Crystal record: TiVMo2Se4Te4 (P3m1)

This crystal was derived from TiMoSe2Te2 (P3m1; itself made from MoTe2 by substitution) by making a 1 + 1 superlattice of Ti and V (0001) planes (on the ordered crystal's own axes).

How was it computed?
Structure relaxed by r2SCAN+rVV10 in the program VASP. Also run on that structure: LDA (Quantum ESPRESSO). Relaxed separately: rev-vdW-DF2 (VASP).

Computing times, on virtual CPUs of a shared Intel Xeon server
Method | k-points | One run
r2SCAN+rVV10 (VASP) | 10×10×1 | not given
rev-vdW-DF2 (VASP) | 10×10×1 | not given
LDA (Quantum ESPRESSO) | 10×10×1 | 7 min on 4 CPUs
rSCAN (VASP) | 10×10×1 | not given
MVS (VASP) | 10×10×1 | not given
HSE06 (VASP) | 6×6×1 | not given
PBEsol+DMFT (w2dynamics) | 12×12×2 | not given
One run is the wall time to compute the 12-atom cell from scratch, at fixed geometry with those k-points, plus any analysis of its bands, orbitals and charges, which differs between methods. DMFT's k-points and times are for primitive cells, which can have fewer atoms, and one run covers its bands and all the iterations of its loop.

r2SCAN+rVV10 tends to overstate a metal's moments. The density of states is a broadened average over interpolated bands, and can be 20% or more from the value at the Fermi level itself. The spins were started parallel, and another order may lie lower.

Where are the atoms?
The crystal is trigonal, P3m1 (No. 156), with a = 3.491 Å, c = 26.823 Å. Its sites are V 1b (1/3, 2/3, 0.1187); Ti 1b (1/3, 2/3, 0.6371); Se 1c (2/3, 1/3, 0.0614), 1c (2/3, 1/3, 0.1762), 1c (2/3, 1/3, 0.6937), 1b (1/3, 2/3, 0.9460); Mo 1c (2/3, 1/3, 0.3648), 1c (2/3, 1/3, 0.8874); Te 1b (1/3, 2/3, 0.2972), 1b (1/3, 2/3, 0.4327), 1b (1/3, 2/3, 0.8189), 1c (2/3, 1/3, 0.5660).

What does the calculation predict?
Property | Method and value
Formation energy (eV/atom) | r2SCAN+rVV10 gives −0.633, rev-vdW-DF2 gives −0.545
Spin moment per atom (μB) | r2SCAN+rVV10 gives 0.09, rev-vdW-DF2 gives 0.06, LDA gives 0.06
Volume per atom (Å³) | r2SCAN+rVV10 gives 23.60, rev-vdW-DF2 gives 23.05
Density of states within 0.4 eV of E_F (states/eV per atom) | r2SCAN+rVV10 gives 0.33, rev-vdW-DF2 gives 0.48, LDA gives 0.49

It has no band gap in r2SCAN+rVV10, and the states at the Fermi level are mainly Ti d, V d and Mo d. OFR2 in the program VASP has no result, as it failed a test of convergence. Dynamical mean-field theory (PBEsol+DMFT in w2dynamics; U = 3.2 eV and J = 0.53 eV on Mo d; U = 3.7 eV and J = 0.57 eV on Ti d; U = 4.9 eV and J = 0.64 eV on V d; a static U of 3 eV on Se p and 2 eV on Te p) describes the paramagnet at 600 K. Such results depend on U and J, and some true Mott insulators stay metals. The paramagnet is a metal whose quasiparticles are damped, so its mass enhancement is rough. It has a mass enhancement of 1.6 and unscreened d moments of up to 0.8 μB.